LaZrN2 (R-3m)

This crystal was built from YZrN2 (R-3m) by replacing Y by La.

Method
r2SCAN: meta-GGA DFT (our DFT code), gave the structure
PBEsol: plane-wave DFT (our DFT code), relaxed for itself

Computing times, on virtual CPUs of a shared AMD EPYC server
Method | k-points | One run
r2SCAN (our DFT code) | 12×12×12 | 33 s on 1 CPU
PBEsol (our DFT code) | 12×12×12 | 24 s on 1 CPU
r2SCAN+D3(BJ)+SOC (our DFT code) | 12×12×12 | 76 s on 1 CPU
MS0 (VASP) | 12×12×12 | not given
HSE06 (our DFT code) | 10×10×10 | 33 s on 4 CPUs
One run is the wall time to compute the 4-atom cell from scratch, at fixed geometry with those k-points, plus any analysis of its bands, orbitals and charges, which differs between methods.

The plasma energy is the unscreened one, from the bands' slopes on the Fermi surface, which was sampled on a fine grid of its own, and not on the k-mesh. It is not the plasmon's energy, which is shifted by transitions between bands. Among metals that have been measured, Drude fits to optical data mostly come within 10% of such values for simple and noble metals. They are up to about 40% lower for transition metals and their compounds, and lower still for strongly correlated ones. The mean over directions is a root mean square. The resistivity is only the part that phonons cause in a perfect, ordered crystal, by the Boltzmann equation with harmonic phonons and no thermal expansion. In tests, half of 74 compounds measured 1.1 to 2 times r2SCAN's value, or 1.2 to 2.1 times PBEsol's, in part from their defects. A quarter measured more, carbides often several times as much, and a few about a third less than was computed. The mean over directions is the inverse of the mean conductivity, and is near a polycrystal's value.

Structure
{"space_group": "R-3m (No. 166, hexagonal axes)", "abc_angstrom": [3.384, 3.384, 17.687], "angles": [90, 90, 120], "sites": [["N", "6c", 0, 0, 0.235], ["La", "3a", 0, 0, 0], ["Zr", "3b", 0, 0, 0.5]]}

Properties
Property | Method and value
Formation energy (eV/atom) | r2SCAN gives −1.766, PBEsol gives −1.698
Volume per atom (Å³) | r2SCAN gives 14.62, PBEsol gives 14.24
Resistivity from phonons at 300 K (mean over directions), in μΩ cm | r2SCAN gives 21.0, PBEsol gives 16.0
Drude plasma energy (mean over directions), in eV | r2SCAN gives 5.38, PBEsol gives 5.48

It has no band gap in r2SCAN, and the states at the Fermi level are mainly La d and Zr d. It has none in HSE06 either.

Stability
At 0 K, r2SCAN finds no imaginary vibration in a supercell of 500 atoms.